Relaxed structures: Pb2ZrTaO6

Hydrostatic pressure was applied to Pb2ZrTaO6. The atoms and the lattice relaxed at each pressure.

Pb2ZrTaO6 (P4/mmm), relaxed in optB88-vdW (CP2K):
{"group": "P4/mmm", "cell": {"a": 5.861, "c": 4.142}, "sites": [["O", "1a", 0, 0, 0], ["O", "1c", 0.5, 0.5, 0], ["O", "4k", 0.2587, 0.2587, 0.5], ["Pb", "2f", 0, 0.5, 0], ["Ta", "1d", 0.5, 0.5, 0.5], ["Zr", "1b", 0, 0, 0.5]]}

Pb2ZrTaO6 (P4/mmm), at 4 GPa, relaxed in r2SCAN (VASP):
{"group": "P4/mmm", "cell": {"a": 5.781, "c": 4.081}, "sites": [["O", "1a", 0, 0, 0], ["O", "1c", 0.5, 0.5, 0], ["O", "4k", 0.257, 0.257, 0.5], ["Pb", "2f", 0, 0.5, 0], ["Ta", "1d", 0.5, 0.5, 0.5], ["Zr", "1b", 0, 0, 0.5]]}

Pb2ZrTaO6 (P4/mmm), at 4 GPa, relaxed in PBEsol (VASP):
{"group": "P4/mmm", "cell": {"a": 5.756, "c": 4.063}, "sites": [["O", "1a", 0, 0, 0], ["O", "1c", 0.5, 0.5, 0], ["O", "4k", 0.2566, 0.2566, 0.5], ["Pb", "2f", 0, 0.5, 0], ["Ta", "1d", 0.5, 0.5, 0.5], ["Zr", "1b", 0, 0, 0.5]]}

Pb2ZrTaO6 (P4/mmm), at 4 GPa, relaxed in optB88-vdW (CP2K):
{"group": "P4/mmm", "cell": {"a": 5.817, "c": 4.112}, "sites": [["O", "1a", 0, 0, 0], ["O", "1c", 0.5, 0.5, 0], ["O", "4k", 0.2583, 0.2583, 0.5], ["Pb", "2f", 0, 0.5, 0], ["Ta", "1d", 0.5, 0.5, 0.5], ["Zr", "1b", 0, 0, 0.5]]}

Pb2ZrTaO6 (P4/mmm), at 8 GPa, relaxed in r2SCAN (VASP):
{"group": "P4/mmm", "cell": {"a": 5.744, "c": 4.055}, "sites": [["O", "1a", 0, 0, 0], ["O", "1c", 0.5, 0.5, 0], ["O", "4k", 0.2567, 0.2567, 0.5], ["Pb", "2f", 0, 0.5, 0], ["Ta", "1d", 0.5, 0.5, 0.5], ["Zr", "1b", 0, 0, 0.5]]}

Pb2ZrTaO6 (P4/mmm), at 8 GPa, relaxed in PBEsol (VASP):
{"group": "P4/mmm", "cell": {"a": 5.719, "c": 4.038}, "sites": [["O", "1a", 0, 0, 0], ["O", "1c", 0.5, 0.5, 0], ["O", "4k", 0.2563, 0.2563, 0.5], ["Pb", "2f", 0, 0.5, 0], ["Ta", "1d", 0.5, 0.5, 0.5], ["Zr", "1b", 0, 0, 0.5]]}

Pb2ZrTaO6 (P4/mmm), at 8 GPa, relaxed in optB88-vdW (CP2K):
{"group": "P4/mmm", "cell": {"a": 5.777, "c": 4.084}, "sites": [["O", "1a", 0, 0, 0], ["O", "1c", 0.5, 0.5, 0], ["O", "4k", 0.258, 0.258, 0.5], ["Pb", "2f", 0, 0.5, 0], ["Ta", "1d", 0.5, 0.5, 0.5], ["Zr", "1b", 0, 0, 0.5]]}

Pb2ZrTaO6 (P4/mmm), at 12 GPa, relaxed in r2SCAN (VASP):
{"group": "P4/mmm", "cell": {"a": 5.71, "c": 4.032}, "sites": [["O", "1a", 0, 0, 0], ["O", "1c", 0.5, 0.5, 0], ["O", "4k", 0.2564, 0.2564, 0.5], ["Pb", "2f", 0, 0.5, 0], ["Ta", "1d", 0.5, 0.5, 0.5], ["Zr", "1b", 0, 0, 0.5]]}

Pb2ZrTaO6 (P4/mmm), at 12 GPa, relaxed in PBEsol (VASP):
{"group": "P4/mmm", "cell": {"a": 5.686, "c": 4.014}, "sites": [["O", "1a", 0, 0, 0], ["O", "1c", 0.5, 0.5, 0], ["O", "4k", 0.2561, 0.2561, 0.5], ["Pb", "2f", 0, 0.5, 0], ["Ta", "1d", 0.5, 0.5, 0.5], ["Zr", "1b", 0, 0, 0.5]]}

Pb2ZrTaO6 (P4/mmm), at 12 GPa, relaxed in optB88-vdW (CP2K):
{"group": "P4/mmm", "cell": {"a": 5.741, "c": 4.059}, "sites": [["O", "1a", 0, 0, 0], ["O", "1c", 0.5, 0.5, 0], ["O", "4k", 0.2577, 0.2577, 0.5], ["Pb", "2f", 0, 0.5, 0], ["Ta", "1d", 0.5, 0.5, 0.5], ["Zr", "1b", 0, 0, 0.5]]}
